Computed properties of Ni2Pt7 (Fmmm)

This crystal was derived from Co2Pt7 (Fmmm; itself a constructed crystal) by replacing Co by Ni.

The geometry is from PBEsol (our DFT code, 420 eV cutoff) under symmetry constraints. Values from the hybrid HSE06 (our DFT code) and the machine-learned potential PET-OMat-S follow a separate relaxation.

Computing times, on virtual CPUs of a shared AMD EPYC server
Method | k-points | One run
PBEsol (our DFT code) | 9×9×9 | 80 s on 2 CPUs
SCAN+rVV10 (VASP) | 9×9×9 | not given
r2SCAN (our DFT code) | 9×9×9 | 88 s on 2 CPUs
HSE06 (our DFT code) | 9×9×9 | 1.9 min on 16 CPUs
PET-OMat-S | n/a | under 1 s on 1 CPU
PBEsol+DMFT (w2dynamics) | 10×10×10 | not given
One run is the wall time to compute the 9-atom cell from scratch, at fixed geometry with those k-points, plus any analysis of its bands, orbitals and charges, which differs between methods. DMFT's k-points and times are for primitive cells, which can have fewer atoms, and one run covers its bands and all the iterations of its loop.

HSE06 tends to make a metal's bands too wide and its moments too large, so a GGA is often nearer to measurement. The density of states is a broadened average over interpolated bands, and can be 20% or more from the value at the Fermi level itself. Bulk Ni2Pt7 was computed with parallel spins. At its relaxed geometry under PBEsol, the lower of two antiparallel starts ends about 25 meV per magnetic atom higher, and no other order was tried. A review of the runs doubts the shear modulus from r2SCAN (our DFT code), as the result may have an error that comes from the set-up or the analysis.

The crystal is orthorhombic (Fmmm). Its primitive cell in POSCAR format:
Ni2Pt7
1.0
3.8521 0 0
-1.9261 -5.7793 0
-1.9261 0 -5.708
Ni Pt
2 7
Direct
0.668 0.336 0
0.332 0.664 0
0 0 0
0.6639 0 0.3278
0.3361 0 0.6722
0.6706 0.661 0.6803
0.3294 0.339 0.3197
0.0097 0.339 0.6803
0.9903 0.661 0.3197

Property | PBEsol | HSE06 | PET-OMat-S
Formation energy (eV/atom) | −0.042 | n/a | −0.057
Spin moment per atom (μB) | 0.32 | 0.47 | n/a
Volume per atom (Å³) | 14.12 | n/a | 14.65
Bulk modulus (GPa) | 270 | n/a | 227
Density of states at E_F (states/eV per atom) | 1.58 | 0.48 | n/a
Shear modulus (GPa) | 91 | n/a | 69

It has no band gap in PBEsol, and the states at the Fermi level are mainly Pt d and Ni d. It has none in HSE06 either. Dynamical mean-field theory (PBEsol+DMFT in w2dynamics; U = 8.5 eV and J = 0.93 eV on Ni d) describes the paramagnet at 600 K. Such results depend on U and J. The paramagnet is a Fermi liquid. It has a mass enhancement of 1.4 and no large unscreened d moment.

A sample of this composition has been made, with a cell that fits Fm-3m (Murakami et al., 2008).

At 0 K, PBEsol finds no imaginary vibration at the zone centre, though r2SCAN in our DFT code finds it unstable, with imaginary vibration at the zone centre (down to 246i cm⁻¹).